Computed properties of MgZn4Se2Te3 (I-4m2)

MgZn4Se2Te3 was derived from MgCd4Se2Te3 (I-4m2; itself made from CdTe by substitution) by replacing Cd by Zn.

Structure relaxed by PBEsol in the program Quantum ESPRESSO. Also run on that structure: LDA (VASP). Relaxed separately: the machine-learned potential PET-MAD-S 1.6.

Computing times, on virtual CPUs of a shared server
Method | k-points | One run
PBEsol (Quantum ESPRESSO) | 6×6×6 | 3.1 min on 8 CPUs
LDA (VASP) | 6×6×6 | not given
PET-MAD-S 1.6 | n/a | under 1 s on 1 CPU
One run is the wall time to compute the 10-atom cell from scratch, at fixed geometry with those k-points, plus any analysis of its bands, orbitals and charges, which differs between methods.

Spin-orbit coupling is left out of the properties listed below, though the crystal holds Te.

The crystal is tetragonal, I-4m2 (No. 119), with a = 4.226 Å, c = 29.595 Å. Its sites are Mg 2a (0, 0, 0); Se 4f (1/2, 0, 0.0495); Zn 4e (0, 0, 0.1979), 4e (0, 0, 0.4062); Te 4f (0, 1/2, 0.1459), 2d (1/2, 0, 1/4). Mg has 4 Se at 2.57 Å.

Property | Method and value
Band gap (eV) | PBEsol gives 1.14, LDA gives 1.04
Formation energy (eV/atom) | PBEsol gives −0.594, PET-MAD-S 1.6 gives −0.810
Volume per atom (Å³) | PBEsol gives 26.42, PET-MAD-S 1.6 gives 26.89
Bulk modulus (GPa) | PET-MAD-S 1.6 gives 49

In PBEsol the gap is direct; the valence edge is mainly Te p. Local-orbital RPBE in the program SIESTA disagrees on the volume per atom, giving 29.67 Å³.

At 0 K, PET-MAD-S 1.6 finds no imaginary vibration in a supercell of 40 atoms.